Relaxed structures: In3P2As

Films of In3P2As with (010) faces were cut to different thicknesses. Each has the bulk's composition, and bare surfaces. Indices refer to the conventional cell of the ordered crystal (Imm2). On the cubic axes of the simpler crystal in which P and As aren't told apart, (010) is of the type {110}. The in-plane lattice was held at the bulk's, and all atoms relaxed.

The (010) surface of In3P2As (Imm2), 6.3 Å film, relaxed in r2SCAN:
6
Lattice="4.225 0 0 0 5.9695 0 0 0 17.3079" pbc="T T F"
P 0 4.497 6.328
In 2.113 3.221 6.857
As 2.113 1.287 8.654
In 0 5.664 8.654
In 2.113 3.221 10.451
P 0 4.497 10.98

The (010) surface of In3P2As (Imm2), 6.3 Å film, relaxed in PBEsol:
6
Lattice="4.2071 0 0 0 5.941 0 0 0 17.3079" pbc="T T F"
P 0 4.485 6.325
In 2.104 3.211 6.877
As 2.104 1.269 8.654
In 0 5.617 8.654
In 2.104 3.211 10.431
P 0 4.485 10.982

The (010) surface of In3P2As (Imm2), 12.6 Å film, relaxed in r2SCAN:
12
Lattice="4.225 0 0 0 5.9695 0 0 0 23.6158" pbc="T T F"
P 0 4.55 6.297
In 2.113 3.323 6.934
In 0 5.804 8.536
As 2.113 1.389 8.681
P 0 4.392 10.714
In 2.113 2.927 10.854
In 0 5.912 12.762
P 2.113 1.408 12.902
As 0 4.374 14.935
In 2.113 2.819 15.08
In 0 0.338 16.682
P 2.113 1.565 17.318

The (010) surface of In3P2As (Imm2), 12.6 Å film, relaxed in PBEsol:
12
Lattice="4.2071 0 0 0 5.941 0 0 0 23.6158" pbc="T T F"
P 0 4.535 6.308
In 2.104 3.315 6.971
In 0 5.768 8.547
As 2.104 1.378 8.703
P 0 4.369 10.715
In 2.104 2.914 10.864
In 0 5.884 12.752
P 2.104 1.398 12.901
As 0 4.348 14.913
In 2.104 2.797 15.068
In 0 0.345 16.645
P 2.104 1.565 17.308

The (010) surface of In3P2As (Imm2), 18.9 Å film, relaxed in r2SCAN:
18
Lattice="4.225 0 0 0 5.9695 0 0 0 29.9238" pbc="T T F"
P 0 4.586 6.289
In 2.113 3.355 6.913
In 0 5.831 8.535
As 2.113 1.418 8.654
P 0 4.426 10.718
In 2.113 2.96 10.817
In 0 5.933 12.787
P 2.113 1.422 12.851
In 2.113 2.868 14.962
As 0 4.428 14.962
P 2.113 1.422 17.073
In 0 5.933 17.137
In 2.113 2.96 19.107
P 0 4.426 19.206
As 2.113 1.418 21.27
In 0 5.831 21.388
In 2.113 3.355 23.011
P 0 4.586 23.635

The (010) surface of In3P2As (Imm2), 18.9 Å film, relaxed in PBEsol:
18
Lattice="4.2071 0 0 0 5.941 0 0 0 29.9238" pbc="T T F"
P 0 4.573 6.314
In 2.104 3.349 6.963
In 0 5.794 8.563
As 2.104 1.406 8.687
P 0 4.403 10.735
In 2.104 2.946 10.838
In 0 5.904 12.793
P 2.104 1.413 12.861
In 2.104 2.852 14.962
As 0 4.408 14.962
P 2.104 1.413 17.062
In 0 5.904 17.131
In 2.104 2.946 19.086
P 0 4.403 19.189
As 2.104 1.406 21.237
In 0 5.794 21.361
In 2.104 3.349 22.961
P 0 4.573 23.609
